Relaxed structures: Sc4GaN5

In Sc4GaN5, every Sc atom was replaced by Y or In. Each began in the structure of Sc4GaN5, and the atoms and the lattice relaxed within its symmetry.

Sc4GaN5 (R-3m), relaxed in AM05 (VASP):
{"group": "R-3m", "cell": {"a": 3.142, "c": 37.987}, "sites": [["Ga", "3a", 0, 0, 0], ["N", "3b", 0, 0, 0.5], ["N", "6c", 0, 0, 0.0985], ["N", "6c", 0, 0, 0.3024], ["Sc", "6c", 0, 0, 0.2008], ["Sc", "6c", 0, 0, 0.3976]]}

Y4GaN5 (R-3m), unstable to distortion according to a learned potential, relaxed in PBE (Quantum ESPRESSO):
{"group": "R-3m", "cell": {"a": 3.417, "c": 40.841}, "sites": [["Ga", "3a", 0, 0, 0], ["N", "3b", 0, 0, 0.5], ["N", "6c", 0, 0, 0.0968], ["N", "6c", 0, 0, 0.3048], ["Y", "6c", 0, 0, 0.2016], ["Y", "6c", 0, 0, 0.395]]}

Y4GaN5 (R-3m), unstable to distortion according to a learned potential, relaxed in AM05 (VASP):
{"group": "R-3m", "cell": {"a": 3.378, "c": 40.348}, "sites": [["Ga", "3a", 0, 0, 0], ["N", "3b", 0, 0, 0.5], ["N", "6c", 0, 0, 0.0966], ["N", "6c", 0, 0, 0.305], ["Y", "6c", 0, 0, 0.2017], ["Y", "6c", 0, 0, 0.3948]]}

In4GaN5 (R-3m), relaxed in PBE (Quantum ESPRESSO):
{"group": "R-3m", "cell": {"a": 3.272, "c": 40.155}, "sites": [["Ga", "3a", 0, 0, 0], ["In", "6c", 0, 0, 0.2008], ["In", "6c", 0, 0, 0.3974], ["N", "3b", 0, 0, 0.5], ["N", "6c", 0, 0, 0.0983], ["N", "6c", 0, 0, 0.3042]]}

In4GaN5 (R-3m), relaxed in AM05 (VASP):
{"group": "R-3m", "cell": {"a": 3.227, "c": 39.613}, "sites": [["Ga", "3a", 0, 0, 0], ["In", "6c", 0, 0, 0.2009], ["In", "6c", 0, 0, 0.3974], ["N", "3b", 0, 0, 0.5], ["N", "6c", 0, 0, 0.0983], ["N", "6c", 0, 0, 0.3042]]}

Y4GaN5 (R-3m), held on the lattice of Sc4GaN5, relaxed in PBE (Quantum ESPRESSO):
{"group": "R-3m", "cell": {"a": 3.171, "c": 38.364}, "sites": [["Ga", "3a", 0, 0, 0], ["N", "3b", 0, 0, 0.5], ["N", "6c", 0, 0, 0.0963], ["N", "6c", 0, 0, 0.3061], ["Y", "6c", 0, 0, 0.2019], ["Y", "6c", 0, 0, 0.3943]]}

Y4GaN5 (R-3m), held on the lattice of Sc4GaN5, relaxed in AM05 (VASP):
{"group": "R-3m", "cell": {"a": 3.142, "c": 37.989}, "sites": [["Ga", "3a", 0, 0, 0], ["N", "3b", 0, 0, 0.5], ["N", "6c", 0, 0, 0.0962], ["N", "6c", 0, 0, 0.3062], ["Y", "6c", 0, 0, 0.2019], ["Y", "6c", 0, 0, 0.3941]]}
